Relaxed structures: Rh3Co13

In Rh3Co13, one Rh atom in 9 (site 1 of 2) was replaced by Mn or Cu. All runs used one cell of 48 atoms, in which the atoms and the lattice relaxed.

Rh3Co13 (P-6m2), spin-polarized, relaxed in r2SCAN:
{"group": "P-6m2", "cell": {"a": 5.081, "c": 8.227}, "sites": [["Co", "1a", 0, 0, 0], ["Co", "3j", 0.5039, 0.0077, 0], ["Co", "3k", 0.1595, 0.319, 0.5], ["Co", "6n", 0.33, 0.165, 0.2452], ["Rh", "1f", "2/3", "1/3", 0.5], ["Rh", "2h", "1/3", "2/3", 0.2528]]}

Rh3Co13 (P-6m2), spin-polarized, relaxed in PBEsol:
{"group": "P-6m2", "cell": {"a": 5.035, "c": 8.12}, "sites": [["Co", "1a", 0, 0, 0], ["Co", "3j", 0.5033, 0.0067, 0], ["Co", "3k", 0.1603, 0.3207, 0.5], ["Co", "6n", 0.3287, 0.1644, 0.2451], ["Rh", "1f", "2/3", "1/3", 0.5], ["Rh", "2h", "1/3", "2/3", 0.2521]]}

Mn substituting for Rh (site 1 of 2) in Rh3Co13 (P-6m2), 1 in 9, spin-polarized, relaxed in r2SCAN:
{"group": "P-62m", "cell": {"a": 8.789, "c": 8.238}, "sites": [["Co", "3f", 0, 0.3338, 0], ["Co", "3f", 0, 0.8385, 0], ["Co", "3g", 0, 0.4925, 0.5], ["Co", "6i", 0, 0.1711, 0.2417], ["Co", "6j", 0.1702, 0.667, 0], ["Co", "6k", 0.1604, 0.3319, 0.5], ["Co", "12l", 0.1651, 0.4996, 0.2448], ["Mn", "1b", 0, 0, 0.5], ["Rh", "2d", "1/3", "2/3", 0.5], ["Rh", "6i", 0, 0.6681, 0.2543]]}

Mn substituting for Rh (site 1 of 2) in Rh3Co13 (P-6m2), 1 in 9, spin-polarized, relaxed in PBEsol:
{"group": "P-62m", "cell": {"a": 8.698, "c": 8.12}, "sites": [["Co", "3f", 0, 0.3324, 0], ["Co", "3f", 0, 0.8373, 0], ["Co", "3g", 0, 0.4936, 0.5], ["Co", "6i", 0, 0.1692, 0.2445], ["Co", "6j", 0.1697, 0.666, 0], ["Co", "6k", 0.1601, 0.3299, 0.5], ["Co", "12l", 0.1641, 0.4975, 0.2454], ["Mn", "1b", 0, 0, 0.5], ["Rh", "2d", "1/3", "2/3", 0.5], ["Rh", "6i", 0, 0.6676, 0.2524]]}

Cu substituting for Rh (site 1 of 2) in Rh3Co13 (P-6m2), 1 in 9, spin-polarized, relaxed in r2SCAN:
{"group": "P-62m", "cell": {"a": 8.782, "c": 8.215}, "sites": [["Co", "3f", 0, 0.1624, 0], ["Co", "3f", 0, 0.6672, 0], ["Co", "3g", 0, 0.5083, 0.5], ["Co", "6i", 0, 0.8329, 0.2473], ["Co", "6j", 0.1707, 0.5038, 0], ["Co", "6k", 0.1575, 0.8284, 0.5], ["Co", "12l", 0.1651, 0.6672, 0.246], ["Cu", "1b", 0, 0, 0.5], ["Rh", "2d", "1/3", "2/3", 0.5], ["Rh", "6i", 0, 0.3343, 0.2521]]}

Cu substituting for Rh (site 1 of 2) in Rh3Co13 (P-6m2), 1 in 9, spin-polarized, relaxed in PBEsol:
{"group": "P-62m", "cell": {"a": 8.704, "c": 8.116}, "sites": [["Co", "3f", 0, 0.1625, 0], ["Co", "3f", 0, 0.6678, 0], ["Co", "3g", 0, 0.5068, 0.5], ["Co", "6i", 0, 0.8312, 0.2451], ["Co", "6j", 0.17, 0.5037, 0], ["Co", "6k", 0.1585, 0.8293, 0.5], ["Co", "12l", 0.1645, 0.667, 0.2456], ["Cu", "1b", 0, 0, 0.5], ["Rh", "2d", "1/3", "2/3", 0.5], ["Rh", "6i", 0, 0.3334, 0.2521]]}
